Relaxed structures: Cs2AgNbS4

Films of Cs2AgNbS4 with (010) faces were cut to different thicknesses. Each has the bulk's composition, and bare surfaces. The in-plane lattice was held at the bulk's, and all atoms relaxed.

The (010) surface of Cs2AgNbS4 (Fddd), 7.0 Å film, relaxed in HSE06:
16
Lattice="12.8911 0.0096 0 -1.4016 5.836 0 0 0 19.2234" pbc="T T F"
S 11.156 1.389 6.935
S 0.333 4.456 6.935
Cs 8.047 2.271 7.92
Cs 3.443 3.575 7.92
Ag 0 0 8.133
Nb -0.701 2.918 8.232
S 4.884 0.952 9.595
S 0.86 1.971 9.628
S 10.629 3.875 9.628
S 6.605 4.894 9.595
Nb 6.446 0.005 10.992
Ag 5.745 2.923 11.091
Cs 10.589 0.661 11.304
Cs 0.901 5.184 11.304
S 7.479 1.543 12.289
S 4.01 4.302 12.289

The (010) surface of Cs2AgNbS4 (Fddd), 7.0 Å film, relaxed in PBEsol:
16
Lattice="12.5369 -0.0002 0 -1.3674 5.6936 0 0 0 19.2234" pbc="T T F"
S 10.838 1.287 6.927
S 0.332 4.406 6.927
Cs 7.789 2.167 7.921
Cs 3.381 3.527 7.921
Ag 0 0 8.19
Nb -0.684 2.847 8.225
S 4.694 0.935 9.6
S 0.89 1.911 9.624
S 10.279 3.782 9.624
S 6.475 4.758 9.6
Nb 6.268 0 10.999
Ag 5.585 2.847 11.033
Cs 10.333 0.68 11.302
Cs 0.837 5.013 11.302
S 7.284 1.559 12.296
S 3.885 4.134 12.296

The (010) surface of Cs2AgNbS4 (Fddd), 7.0 Å film, relaxed in r2SCAN:
16
Lattice="12.7928 0.0022 0 -1.3942 5.8053 0 0 0 19.2234" pbc="T T F"
S 11.07 1.344 6.924
S 0.329 4.463 6.924
Cs 7.954 2.239 7.895
Cs 3.444 3.568 7.895
Ag 0 0 8.165
Nb -0.697 2.903 8.222
S 4.822 0.94 9.596
S 0.877 1.963 9.628
S 10.521 3.844 9.628
S 6.577 4.867 9.596
Nb 6.396 0.001 11.002
Ag 5.699 2.904 11.058
Cs 10.538 0.667 11.329
Cs 0.861 5.141 11.329
S 7.422 1.562 12.3
S 3.976 4.246 12.3

The (010) surface of Cs2AgNbS4 (Fddd), 10.6 Å film, relaxed in HSE06:
24
Lattice="12.8911 0.0096 0 -1.4016 5.836 0 0 0 22.7411" pbc="T T F"
S 11.097 1.408 6.593
S 0.393 4.438 6.593
Ag 0 0 7.734
Nb -0.701 2.918 7.869
Cs 8.086 2.216 7.975
Cs 3.403 3.63 7.975
S 0.846 1.924 9.252
S 10.643 3.921 9.252
S 4.872 0.935 10.002
S 6.617 4.911 10.002
Nb 6.446 0.005 11.371
Cs 10.894 1.073 11.371
Ag 5.745 2.923 11.371
Cs 0.596 4.773 11.371
S 7.425 1.548 12.739
S 4.065 4.298 12.739
S 0.927 1.588 13.489
S 10.562 4.258 13.489
Cs 3.979 1.23 14.766
Cs 7.51 4.616 14.766
Nb 0 0 14.872
Ag -0.701 2.918 15.007
S 11.227 0.867 16.148
S 0.263 4.978 16.148

The (010) surface of Cs2AgNbS4 (Fddd), 10.6 Å film, relaxed in PBEsol:
24
Lattice="12.5369 -0.0002 0 -1.3674 5.6936 0 0 0 22.7411" pbc="T T F"
S 10.777 1.306 6.676
S 0.392 4.387 6.676
Ag 0 0 7.874
Cs 7.817 2.115 8.033
Nb -0.684 2.847 7.953
Cs 3.352 3.578 8.033
S 0.878 1.861 9.338
S 10.292 3.832 9.338
S 4.692 0.937 10.001
S 6.477 4.757 10.001
Nb 6.268 0 11.371
Cs 10.589 1.038 11.371
Ag 5.585 2.847 11.371
Cs 0.581 4.656 11.371
S 7.247 1.551 12.74
S 3.922 4.143 12.74
S 0.943 1.587 13.403
S 10.226 4.106 13.403
Cs 3.928 1.181 14.708
Cs 7.242 4.512 14.708
Nb 0 0 14.788
Ag -0.684 2.847 14.867
S 10.879 0.884 16.065
S 0.29 4.81 16.065

The (010) surface of Cs2AgNbS4 (Fddd), 10.6 Å film, relaxed in r2SCAN:
24
Lattice="12.7928 0.0022 0 -1.3942 5.8053 0 0 0 22.7411" pbc="T T F"
S 11.003 1.368 6.617
S 0.395 4.44 6.617
Ag 0 0 7.783
Nb -0.697 2.903 7.896
Cs 7.981 2.19 7.982
Cs 3.418 3.618 7.982
S 0.862 1.905 9.285
S 10.537 3.903 9.285
S 4.815 0.938 9.997
S 6.584 4.87 9.997
Nb 6.396 0.001 11.371
Cs 10.8 1.059 11.371
Ag 5.699 2.904 11.371
Cs 0.599 4.749 11.371
S 7.38 1.554 12.744
S 4.019 4.254 12.744
S 0.936 1.597 13.456
S 10.463 4.211 13.456
Nb 0 0 14.845
Cs 3.991 1.232 14.759
Cs 7.408 4.576 14.759
Ag -0.697 2.903 14.958
S 11.121 0.875 16.124
S 0.277 4.932 16.124

The (010) surface of Cs2AgNbS4 (Fddd), 14.1 Å film, relaxed in HSE06:
32
Lattice="12.8911 0.0096 0 -1.4016 5.836 0 0 0 26.2587" pbc="T T F"
S 11.131 1.399 6.685
S 0.358 4.446 6.685
Ag 0 0 7.867
Cs 8.077 2.26 7.861
Cs 3.413 3.585 7.861
Nb -0.701 2.918 7.976
S 0.857 1.946 9.365
S 10.633 3.9 9.365
S 4.87 0.938 9.704
S 6.62 4.908 9.704
Nb 6.446 0.005 11.071
Ag 5.745 2.923 11.11
Cs 10.85 0.908 11.353
Cs 0.64 4.937 11.353
S 7.442 1.551 12.415
S 4.047 4.295 12.415
S 0.997 1.546 13.843
S 10.493 4.3 13.843
Cs 4.404 0.904 14.906
Cs 7.085 4.942 14.906
Ag -0.701 2.918 15.148
Nb 0 0 15.188
S 11.315 0.943 16.555
S 0.174 4.903 16.555
S 7.302 1.951 16.894
S 4.187 3.895 16.894
Nb 5.745 2.923 18.283
Ag 6.446 0.005 18.392
Cs 1.631 2.255 18.397
Cs 9.858 3.59 18.397
S 4.686 1.395 19.574
S 6.804 4.451 19.574

The (010) surface of Cs2AgNbS4 (Fddd), 14.1 Å film, relaxed in PBEsol:
32
Lattice="12.5369 -0.0002 0 -1.3674 5.6936 0 0 0 26.2587" pbc="T T F"
S 10.812 1.298 6.8
S 0.357 4.395 6.8
Ag 0 0 8.04
Cs 7.813 2.153 7.969
Cs 3.356 3.541 7.969
Nb -0.684 2.847 8.092
S 0.888 1.883 9.481
S 10.282 3.81 9.481
S 4.681 0.928 9.79
S 6.488 4.765 9.79
Nb 6.268 0 11.156
Ag 5.585 2.847 11.164
Cs 10.564 0.913 11.426
Cs 0.606 4.78 11.426
S 7.251 1.563 12.504
S 3.918 4.131 12.504
S 0.983 1.563 13.755
S 10.187 4.131 13.755
Cs 4.295 0.913 14.833
Cs 6.874 4.78 14.833
Nb 0 0 15.102
Ag -0.684 2.847 15.095
S 10.95 0.928 16.469
S 0.22 4.765 16.469
S 7.156 1.883 16.777
S 4.013 3.81 16.777
Ag 6.268 0 18.218
Nb 5.585 2.847 18.166
Cs 1.545 2.153 18.29
Cs 9.625 3.541 18.29
S 4.544 1.298 19.459
S 6.626 4.395 19.459

The (010) surface of Cs2AgNbS4 (Fddd), 14.1 Å film, relaxed in r2SCAN:
32
Lattice="12.7928 0.0022 0 -1.3942 5.8053 0 0 0 26.2587" pbc="T T F"
S 11.041 1.357 6.726
S 0.358 4.45 6.726
Ag 0 0 7.942
Cs 7.978 2.231 7.883
Cs 3.421 3.577 7.883
Nb -0.697 2.903 8.02
S 0.874 1.931 9.415
S 10.525 3.877 9.415
S 4.805 0.928 9.74
S 6.594 4.879 9.74
Nb 6.396 0.001 11.112
Ag 5.699 2.904 11.124
Cs 10.772 0.925 11.399
Cs 0.626 4.883 11.399
S 7.383 1.568 12.461
S 4.015 4.239 12.461
S 0.987 1.567 13.798
S 10.411 4.24 13.798
Cs 4.376 0.924 14.859
Cs 7.023 4.884 14.859
Nb 0 0 15.147
Ag -0.697 2.903 15.135
S 11.201 0.929 16.519
S 0.197 4.878 16.519
S 7.27 1.932 16.844
S 4.129 3.876 16.844
Nb 5.699 2.904 18.239
Ag 6.396 0.001 18.317
Cs 1.581 2.23 18.376
Cs 9.817 3.578 18.376
S 4.644 1.356 19.532
S 6.754 4.452 19.532

The (010) surface of Cs2AgNbS4 (Fddd), 17.6 Å film, relaxed in HSE06:
40
Lattice="12.8911 0.0096 0 -1.4016 5.836 0 0 0 29.7764" pbc="T T F"
S 11.109 1.405 6.558
S 0.38 4.441 6.558
Ag 0 0 7.712
Nb -0.701 2.918 7.839
Cs 8.073 2.238 7.853
Cs 3.417 3.608 7.853
S 0.85 1.933 9.226
S 10.64 3.913 9.226
S 4.874 0.939 9.785
S 6.615 4.907 9.785
Nb 6.446 0.005 11.157
Ag 5.745 2.923 11.185
Cs 10.854 0.981 11.255
Cs 0.636 4.864 11.255
S 7.435 1.548 12.513
S 4.055 4.297 12.513
S 0.999 1.556 13.549
S 10.491 4.29 13.549
Nb 0 0 14.888
Cs 4.317 1.037 14.888
Ag -0.701 2.918 14.888
Cs 7.172 4.809 14.888
S 11.295 0.942 16.227
S 0.195 4.903 16.227
S 7.327 1.997 17.263
S 4.162 3.849 17.263
Cs 1.374 1.791 18.521
Cs 10.116 4.055 18.521
Ag 6.446 0.005 18.592
Nb 5.745 2.923 18.62
S 4.769 1.377 19.991
S 6.72 4.469 19.991
S 11.256 1.346 20.551
S 0.233 4.5 20.551
Cs 8.209 1.672 21.924
Nb -0.701 2.918 21.937
Cs 3.281 4.173 21.924
Ag 0 0 22.065
S 0.954 2.052 23.218
S 10.536 3.793 23.218

The (010) surface of Cs2AgNbS4 (Fddd), 17.6 Å film, relaxed in PBEsol:
40
Lattice="12.5369 -0.0002 0 -1.3674 5.6936 0 0 0 29.7764" pbc="T T F"
S 10.792 1.303 6.731
S 0.377 4.391 6.731
Ag 0 0 7.946
Cs 7.809 2.137 8.004
Nb -0.684 2.847 8.014
Cs 3.361 3.557 8.004
S 0.881 1.87 9.401
S 10.288 3.823 9.401
S 4.691 0.934 9.895
S 6.479 4.759 9.895
Nb 6.268 0 11.268
Ag 5.585 2.847 11.275
Cs 10.56 0.968 11.368
Cs 0.61 4.726 11.368
S 7.249 1.557 12.626
S 3.92 4.136 12.626
S 0.998 1.566 13.548
S 10.172 4.128 13.548
Nb 0 0 14.888
Cs 4.232 1.016 14.888
Ag -0.684 2.847 14.888
Cs 6.937 4.677 14.888
S 10.937 0.942 16.228
S 0.233 4.752 16.228
S 7.166 1.905 17.15
S 4.004 3.789 17.15
Cs 1.322 1.76 18.408
Cs 9.848 3.933 18.408
Ag 6.268 0 18.501
Nb 5.585 2.847 18.508
S 4.603 1.298 19.882
S 6.566 4.395 19.882
S 10.903 1.266 20.375
S 0.267 4.428 20.375
Ag 0 0 21.83
Cs 7.927 1.642 21.772
Nb -0.684 2.847 21.762
Cs 3.242 4.051 21.772
S 0.962 1.953 23.046
S 10.207 3.74 23.046

The (010) surface of Cs2AgNbS4 (Fddd), 17.6 Å film, relaxed in r2SCAN:
40
Lattice="12.7928 0.0022 0 -1.3942 5.8053 0 0 0 29.7764" pbc="T T F"
S 11.018 1.364 6.621
S 0.38 4.444 6.621
Ag 0 0 7.805
Cs 7.971 2.209 7.898
Nb -0.697 2.903 7.905
Cs 3.427 3.598 7.898
S 0.866 1.915 9.296
S 10.533 3.893 9.296
S 4.814 0.935 9.832
S 6.585 4.873 9.832
Nb 6.396 0.001 11.209
Ag 5.699 2.904 11.221
Cs 10.769 0.987 11.309
Cs 0.63 4.821 11.309
S 7.382 1.562 12.57
S 4.017 4.246 12.57
S 1.002 1.57 13.546
S 10.396 4.238 13.546
Nb 0 0 14.888
Cs 4.311 1.035 14.888
Ag -0.697 2.903 14.888
Cs 7.087 4.772 14.888
S 11.187 0.946 16.231
S 0.212 4.862 16.231
S 7.286 1.961 17.206
S 4.113 3.847 17.206
Cs 1.356 1.796 18.467
Cs 10.042 4.011 18.467
Ag 6.396 0.001 18.556
Nb 5.699 2.904 18.567
S 4.713 1.353 19.945
S 6.685 4.454 19.945
S 11.152 1.315 20.48
S 0.247 4.493 20.48
Cs 8.105 1.652 21.878
Nb -0.697 2.903 21.872
Cs 3.293 4.156 21.878
Ag 0 0 21.972
S 0.963 2.019 23.156
S 10.436 3.789 23.156
